Cu3In4 (R-3m)

This crystal was built from Rh3In4 (R-3m) by replacing Rh by Cu.

We optimised the atoms and lattice with plane-wave r2SCAN in our DFT code, keeping the symmetry. For comparison we relaxed it with PBEsol (our DFT code) and the machine-learned potential MACE-MPA-0.

Computing times, on virtual CPUs of a shared AMD EPYC server
Method | k-points | One run
r2SCAN (our DFT code) | 9×9×9 | 80 s on 1 CPU
r2SCAN (GPAW) | 9×9×9 | not given
PBEsol (our DFT code) | 9×9×9 | 41 s on 1 CPU
OFR2 (VASP) | 9×9×9 | not given
HISS (our DFT code) | 7×7×7 | 48 s on 8 CPUs
HSE06 (our DFT code) | 7×7×7 | 48 s on 8 CPUs
MACE-MPA-0 | n/a | under 1 s on 1 CPU
One run is the wall time to compute the 7-atom cell from scratch, at fixed geometry with those k-points, plus any analysis of its bands, orbitals and charges, which differs between methods.

A machine-learned potential finds that this structure, once disturbed, distorts and gains at least 15 meV per atom. The density of states is a broadened average over interpolated bands, and can be 20% or more from the value at the Fermi level itself.

Property | r2SCAN | PBEsol | MACE-MPA-0
Formation energy (eV/atom) | 0.041 | 0.064 | 0.072
Volume per atom (Å³) | 18.54 | 18.24 | 19.57
Density of states at E_F (states/eV per atom) | 0.30 | 0.32 | n/a
Highest phonon at Γ (cm⁻¹) | n/a | 155 | 133

It has no band gap in r2SCAN. It has none in HISS or HSE06 either.

At 0 K, PBEsol finds it unstable against strain. In r2SCAN it is unstable against its elements.

data_Cu3In4
_symmetry_space_group_name_H-M 'R-3m'
_symmetry_Int_Tables_number 166
_cell_length_a 4.516
_cell_length_b 4.516
_cell_length_c 22.046
_cell_angle_alpha 90
_cell_angle_beta 90
_cell_angle_gamma 120
loop_
_atom_site_label
_atom_site_fract_x
_atom_site_fract_y
_atom_site_fract_z
Cu1 0 0 0
Cu2 0 0 0.251
In1 0 0 0.1285
In2 0 0 0.3797